Relaxed structures: C4H10N2S4

Shear strain was applied to C4H10N2S4 between [010] and [001]. The strain is the decrease of the right angle between them, in hundredths of a radian. Only the atoms relaxed in the strained cells.

C4H10N2S4 (P21/c), +1.5% shear strain between [010] and [001], relaxed in r2SCAN+D3(BJ):
{"group": "P-1", "cell": {"a": 4.071, "b": 9.307, "c": 12.926, "alpha": 89.14, "beta": 86.16, "gamma": 89.94}, "sites": [["C", "2i", 0.0204, 0.6704, 0.5817], ["C", "2i", 0.0207, 0.5211, 0.5488], ["C", "2i", 0.0224, 0.9776, 0.0488], ["C", "2i", 0.0246, 0.8274, 0.0823], ["H", "2i", 0.054, 0.4398, 0.6084], ["H", "2i", 0.0555, 0.0572, 0.1077], ["H", "2i", 0.3204, 0.0656, 0.3954], ["H", "2i", 0.3222, 0.4328, 0.897], ["H", "2i", 0.3414, 0.5918, 0.1849], ["H", "2i", 0.3434, 0.9081, 0.6864], ["H", "2i", 0.3653, 0.9674, 0.2861], ["H", "2i", 0.3664, 0.5332, 0.7868], ["H", "2i", 0.386, 0.4386, 0.118], ["H", "2i", 0.3886, 0.0631, 0.6183], ["N", "2i", 0.4899, 0.0154, 0.3435], ["N", "2i", 0.4919, 0.484, 0.8446], ["S", "2i", 0.004, 0.1919, 0.5043], ["S", "2i", 0.0065, 0.6929, 0.996], ["S", "2i", 0.0458, 0.796, 0.2116], ["S", "2i", 0.0463, 0.6992, 0.7106]]}

C4H10N2S4 (P21/c), +1.5% shear strain between [010] and [001], relaxed in rVV10:
{"group": "P-1", "cell": {"a": 4.085, "b": 9.374, "c": 12.942, "alpha": 89.14, "beta": 85.95, "gamma": 89.94}, "sites": [["C", "2i", 0.0177, 0.6708, 0.5814], ["C", "2i", 0.0191, 0.5218, 0.549], ["C", "2i", 0.0219, 0.9768, 0.0489], ["C", "2i", 0.0228, 0.8269, 0.0818], ["H", "2i", 0.052, 0.4411, 0.6093], ["H", "2i", 0.0562, 0.0558, 0.1085], ["H", "2i", 0.324, 0.062, 0.3955], ["H", "2i", 0.3257, 0.4365, 0.8976], ["H", "2i", 0.3372, 0.5879, 0.1857], ["H", "2i", 0.3392, 0.9119, 0.6878], ["H", "2i", 0.3663, 0.9633, 0.2851], ["H", "2i", 0.3675, 0.5372, 0.7863], ["H", "2i", 0.3821, 0.4338, 0.1184], ["H", "2i", 0.3847, 0.0678, 0.6191], ["N", "2i", 0.4932, 0.0114, 0.3427], ["N", "2i", 0.4952, 0.4881, 0.8444], ["S", "2i", 0.0022, 0.3072, 0.0052], ["S", "2i", 0.0133, 0.1916, 0.5052], ["S", "2i", 0.0506, 0.794, 0.2117], ["S", "2i", 0.0506, 0.7012, 0.7108]]}

C4H10N2S4 (P21/c), +3% shear strain between [010] and [001], relaxed in r2SCAN+D3(BJ):
{"group": "P-1", "cell": {"a": 4.071, "b": 9.308, "c": 12.927, "alpha": 88.28, "beta": 86.16, "gamma": 89.88}, "sites": [["C", "2i", 0.0182, 0.6698, 0.5807], ["C", "2i", 0.0201, 0.5207, 0.5487], ["C", "2i", 0.0231, 0.977, 0.0488], ["C", "2i", 0.0264, 0.8265, 0.083], ["H", "2i", 0.0541, 0.439, 0.6088], ["H", "2i", 0.0561, 0.0561, 0.1073], ["H", "2i", 0.3187, 0.0651, 0.3954], ["H", "2i", 0.324, 0.4325, 0.897], ["H", "2i", 0.3396, 0.5906, 0.185], ["H", "2i", 0.3462, 0.9071, 0.6866], ["H", "2i", 0.3622, 0.9689, 0.2861], ["H", "2i", 0.368, 0.5348, 0.7866], ["H", "2i", 0.3837, 0.4389, 0.1181], ["H", "2i", 0.3912, 0.0638, 0.6186], ["N", "2i", 0.4873, 0.0158, 0.3433], ["N", "2i", 0.4938, 0.4846, 0.8446], ["S", "2i", 0.0099, 0.1917, 0.5059], ["S", "2i", 0.0105, 0.6931, 0.9972], ["S", "2i", 0.0457, 0.7943, 0.2127], ["S", "2i", 0.0467, 0.6979, 0.7092]]}

C4H10N2S4 (P21/c), +3% shear strain between [010] and [001], relaxed in rVV10:
{"group": "P-1", "cell": {"a": 4.085, "b": 9.375, "c": 12.943, "alpha": 88.28, "beta": 85.95, "gamma": 89.88}, "sites": [["C", "2i", 0.0151, 0.6702, 0.5803], ["C", "2i", 0.0185, 0.5214, 0.5489], ["C", "2i", 0.0218, 0.9763, 0.049], ["C", "2i", 0.0244, 0.8261, 0.0826], ["H", "2i", 0.0522, 0.4404, 0.6098], ["H", "2i", 0.0544, 0.0548, 0.1083], ["H", "2i", 0.3214, 0.0618, 0.3954], ["H", "2i", 0.3275, 0.4363, 0.8976], ["H", "2i", 0.3356, 0.5868, 0.186], ["H", "2i", 0.3425, 0.9104, 0.688], ["H", "2i", 0.3623, 0.9656, 0.2848], ["H", "2i", 0.3693, 0.5389, 0.7861], ["H", "2i", 0.3796, 0.4342, 0.1185], ["H", "2i", 0.3885, 0.0682, 0.6198], ["N", "2i", 0.4897, 0.0123, 0.3423], ["N", "2i", 0.4972, 0.4887, 0.8443], ["S", "2i", 0.0026, 0.6929, 0.996], ["S", "2i", 0.02, 0.1916, 0.507], ["S", "2i", 0.0503, 0.7002, 0.7093], ["S", "2i", 0.0506, 0.7924, 0.2128]]}

C4H10N2S4 (P21/c), +4.5% shear strain between [010] and [001], relaxed in r2SCAN+D3(BJ):
{"group": "P-1", "cell": {"a": 4.071, "b": 9.309, "c": 12.929, "alpha": 87.42, "beta": 86.16, "gamma": 89.82}, "sites": [["C", "2i", 0.0155, 0.669, 0.58], ["C", "2i", 0.0198, 0.5202, 0.5487], ["C", "2i", 0.025, 0.9764, 0.0488], ["C", "2i", 0.0283, 0.8254, 0.0834], ["H", "2i", 0.0554, 0.438, 0.6092], ["H", "2i", 0.0603, 0.0546, 0.1068], ["H", "2i", 0.3169, 0.0645, 0.3949], ["H", "2i", 0.3252, 0.4322, 0.8974], ["H", "2i", 0.3382, 0.5896, 0.1847], ["H", "2i", 0.3486, 0.9069, 0.6873], ["H", "2i", 0.3592, 0.9699, 0.2857], ["H", "2i", 0.3686, 0.5358, 0.7866], ["H", "2i", 0.3827, 0.4391, 0.1182], ["H", "2i", 0.3944, 0.0648, 0.6191], ["N", "2i", 0.4846, 0.0158, 0.3427], ["N", "2i", 0.495, 0.485, 0.8448], ["S", "2i", 0.0137, 0.6935, 0.9977], ["S", "2i", 0.0175, 0.1915, 0.5069], ["S", "2i", 0.0455, 0.792, 0.2133], ["S", "2i", 0.047, 0.6963, 0.7082]]}

C4H10N2S4 (P21/c), +4.5% shear strain between [010] and [001], relaxed in rVV10:
{"group": "P-1", "cell": {"a": 4.085, "b": 9.376, "c": 12.945, "alpha": 87.42, "beta": 85.95, "gamma": 89.82}, "sites": [["C", "2i", 0.0119, 0.6695, 0.5796], ["C", "2i", 0.0177, 0.521, 0.5489], ["C", "2i", 0.024, 0.9757, 0.049], ["C", "2i", 0.0272, 0.825, 0.083], ["H", "2i", 0.0523, 0.4394, 0.6102], ["H", "2i", 0.0589, 0.0534, 0.1077], ["H", "2i", 0.3194, 0.0611, 0.3948], ["H", "2i", 0.3282, 0.4359, 0.8979], ["H", "2i", 0.3347, 0.5858, 0.1857], ["H", "2i", 0.3452, 0.9101, 0.6888], ["H", "2i", 0.3591, 0.9666, 0.2842], ["H", "2i", 0.3696, 0.5399, 0.7861], ["H", "2i", 0.3789, 0.4344, 0.1186], ["H", "2i", 0.3917, 0.0692, 0.6205], ["N", "2i", 0.4867, 0.0123, 0.3415], ["N", "2i", 0.4979, 0.489, 0.8445], ["S", "2i", 0.0074, 0.6932, 0.9966], ["S", "2i", 0.0284, 0.1913, 0.5079], ["S", "2i", 0.0502, 0.6988, 0.7082], ["S", "2i", 0.0509, 0.7903, 0.2135]]}
